Orthorhombic CaZn4Se4Te from first principles

CaZn4Se4Te was derived from MgZn4Se4Te (Imm2; itself made from ZnSe by substitution) by replacing Mg by Ca.

How was it computed?
Our DFT code relaxed the cell in r2SCAN, with our DFT code's soft PAW datasets, plane waves to 500 eV, Gaussian smearing of 0.02 eV. That geometry also served for G0W0@HSE06 (VASP). A copy was also relaxed with PBEsol (our DFT code).

Computing times, on virtual CPUs of a shared AMD EPYC server
Method | k-points | One run
r2SCAN (our DFT code) | 7×7×7 | 3.1 min on 1 CPU
PBEsol (our DFT code) | 7×7×7 | 2.4 min on 1 CPU
LAK (VASP) | 7×7×7 | not given
HSE06 (VASP) | 4×4×4 | not given
DSH+SOC (our DFT code) | 4×4×4 | 5 min on 12 CPUs
G0W0@HSE06 (VASP) | 2×2×2 | not given
evGW0@r2SCAN (VASP) | 2×2×2 | not given
One run is the wall time to compute the 10-atom cell from scratch, at fixed geometry with those k-points, plus any analysis of its bands, orbitals and charges, which differs between methods. One run of DSH+SOC (our DFT code) leaves out the run for its permittivity.

The G0W0@HSE06 gap is rough, as its basis and k-mesh aren't fully converged. Spin-orbit coupling is left out of the properties listed below, though the crystal holds Te.

Where are the atoms?
The crystal is orthorhombic (Imm2). Its primitive cell in fractional coordinates:
a, b, c = 4.162, 4.166, 15.326 Å; α, β, γ = 97.81°, 82.2°, 90°
Ca 0.2032 0.7968 0.5935
Zn 0.9904 0.0096 0.0192
Zn 0.4002 0.5998 0.1996
Zn 0.8106 0.1894 0.3788
Zn 0.5954 0.4046 0.8091
Se 0.9452 0.5548 0.1096
Se 0.3555 0.1445 0.289
Se 0.7654 0.7346 0.4692
Se 0.141 0.359 0.7179
Te 0.543 0.957 0.9141

What does the calculation predict?
Property | Method and value
Band gap (eV) | r2SCAN gives 1.54, G0W0@HSE06 gives 2.46, PBEsol gives 1.00
Formation energy (eV/atom) | r2SCAN gives −0.977, PBEsol gives −0.784
Volume per atom (Å³) | r2SCAN gives 26.08, PBEsol gives 25.55
Mean static permittivity | r2SCAN gives 9.6

In r2SCAN the gap is nearly direct; the valence edge is mainly Te p and Se p; the conduction edge is mainly Zn s and Se s. The self-consistent evGW0@r2SCAN in the program VASP gives a band gap of 2.35 eV. mBEEF in the program VASP has no result, as its relaxation didn't settle in 14 steps.

What is known of its stability?
At 0 K, r2SCAN finds no imaginary vibration at the zone centre, though PBEsol finds it unstable against strain.